Relaxed structures: CaFeCoAs2

In CaFeCoAs2, every As atom was replaced by P, Sb or Bi. Each began in the structure of CaFeCoAs2, and the atoms and the lattice relaxed within its symmetry.

CaFeCoP2 (I-4m2), held on the lattice of CaFeCoAs2, relaxed in PBE (VASP):
{"group": "I-4m2", "cell": {"a": 3.885, "c": 11.172}, "sites": [["Ca", "2b", 0, 0, 0.5], ["Co", "2d", 0, 0.5, 0.75], ["Fe", "2c", 0, 0.5, 0.25], ["P", "4e", 0, 0, 0.1492]]}
